Tetragonal Y4MoAl3 from first principles

This crystal was modelled from Sc4MoAl3 (I4/mmm) by replacing Sc by Y.

r2SCAN: meta-GGA DFT (our DFT code), gave the structure
HSE06: hybrid DFT (our DFT code), at the r2SCAN geometry
PBEsol: plane-wave DFT (our DFT code), relaxed for itself
PET-OMat-S: machine-learned potential, relaxed for itself

Computing times, on virtual CPUs of a shared Intel Xeon server
Method | k-points | One run
r2SCAN (our DFT code) | 8×8×8 | 86 s on 1 CPU
PBEsol (our DFT code) | 8×8×8 | 56 s on 1 CPU
SCAN (VASP) | 8×8×8 | not given
OFR2 (VASP) | 8×8×8 | not given
HSE06 (our DFT code) | 7×7×7 | 55 s on 8 CPUs
HISS (our DFT code) | 7×7×7 | 50 s on 8 CPUs
PET-OMat-S | n/a | under 1 s on 1 CPU
One run is the wall time to compute the 8-atom cell from scratch, at fixed geometry with those k-points, plus any analysis of its bands, orbitals and charges, which differs between methods.

HSE06 tends to make a metal's bands too wide and its moments too large, so a GGA is often nearer to measurement. The density of states is a broadened average over interpolated bands, and can be 20% or more from the value at the Fermi level itself.

The crystal is tetragonal, I4/mmm (No. 139), with a = 5.082 Å, c = 14.348 Å. Its sites are Al 2b (0, 0, 1/2), 4e (0, 0, 0.2445); Y 8g (0, 1/2, 0.1207); Mo 2a (0, 0, 0).

Property | Method and value
Formation energy (eV/atom) | r2SCAN gives −0.258, PBEsol gives −0.229, PET-OMat-S gives −0.213
Volume per atom (Å³) | r2SCAN gives 23.16, PBEsol gives 22.33, PET-OMat-S gives 23.16
Bulk modulus (GPa) | PBEsol gives 76, PET-OMat-S gives 67
Density of states at E_F (states/eV per atom) | r2SCAN gives 0.61, HSE06 gives 0.34, PBEsol gives 0.74
Shear modulus (GPa) | PBEsol gives 40, PET-OMat-S gives 32
Debye temperature from elasticity (K) | PBEsol gives 334, PET-OMat-S gives 301
Highest phonon at Γ (cm⁻¹) | PBEsol gives 269, PET-OMat-S gives 253

It has no band gap in r2SCAN, and the states at the Fermi level are mainly Mo d and Y d. It has none in HSE06 or HISS either.

At 0 K, PET-OMat-S finds no imaginary vibration in a supercell of 64 atoms.